Relaxed structures: Nb5Mn

One point defect at a time was put into Nb5Mn: Mn vacancy; Nb vacancy (next to 4 Mn and 10 Nb). The perfect cell has 24 atoms. Its lattice was held, and the atoms relaxed.

A neutral Mn vacancy in Nb5Mn (P4/mmm), 24-atom cell, relaxed in r2SCAN:
{"group": "I4/mmm", "cell": {"a": 6.394, "c": 19.655}, "sites": [["Mn", "2a", 0, 0, 0], ["Mn", "4c", 0, 0.5, 0], ["Nb", "4e", 0, 0, 0.165], ["Nb", "4e", 0, 0, 0.333], ["Nb", "8f", 0.25, 0.25, 0.25], ["Nb", "8g", 0, 0.5, 0.163], ["Nb", "16m", 0.2491, 0.2491, 0.4258]]}

A neutral Mn vacancy in Nb5Mn (P4/mmm), 24-atom cell, relaxed in PBEsol:
{"group": "I4/mmm", "cell": {"a": 6.352, "c": 19.381}, "sites": [["Mn", "2a", 0, 0, 0], ["Mn", "4c", 0, 0.5, 0], ["Nb", "4e", 0, 0, 0.1647], ["Nb", "4e", 0, 0, 0.334], ["Nb", "8f", 0.25, 0.25, 0.25], ["Nb", "8g", 0, 0.5, 0.1628], ["Nb", "16m", 0.2494, 0.2494, 0.4252]]}

A neutral Nb vacancy (next to 4 Mn and 10 Nb) in Nb5Mn (P4/mmm), 24-atom cell, relaxed in r2SCAN:
{"group": "I4mm", "cell": {"a": 6.394, "c": 19.655}, "sites": [["Mn", "8c", 0.2416, 0.2416, 0.7502], ["Nb", "2a", 0, 0, 0.3153], ["Nb", "2a", 0, 0, 0.4997], ["Nb", "2a", 0, 0, 0.6733], ["Nb", "2a", 0, 0, 0.8254], ["Nb", "2a", 0, 0, 0.9963], ["Nb", "4b", 0, 0.5, 0.0025], ["Nb", "4b", 0, 0.5, 0.1766], ["Nb", "4b", 0, 0.5, 0.3256], ["Nb", "8c", 0.2442, 0.2442, 0.0876], ["Nb", "8c", 0.2466, 0.2466, 0.414]]}

A neutral Nb vacancy (next to 4 Mn and 10 Nb) in Nb5Mn (P4/mmm), 24-atom cell, relaxed in PBEsol:
{"group": "I4mm", "cell": {"a": 6.352, "c": 19.381}, "sites": [["Mn", "8c", 0.2418, 0.2418, 0.7502], ["Nb", "2a", 0, 0, 0.3155], ["Nb", "2a", 0, 0, 0.4994], ["Nb", "2a", 0, 0, 0.673], ["Nb", "2a", 0, 0, 0.826], ["Nb", "2a", 0, 0, 0.9974], ["Nb", "4b", 0, 0.5, 0.0021], ["Nb", "4b", 0, 0.5, 0.1757], ["Nb", "4b", 0, 0.5, 0.3264], ["Nb", "8c", 0.2453, 0.2453, 0.0877], ["Nb", "8c", 0.2471, 0.2471, 0.4137]]}
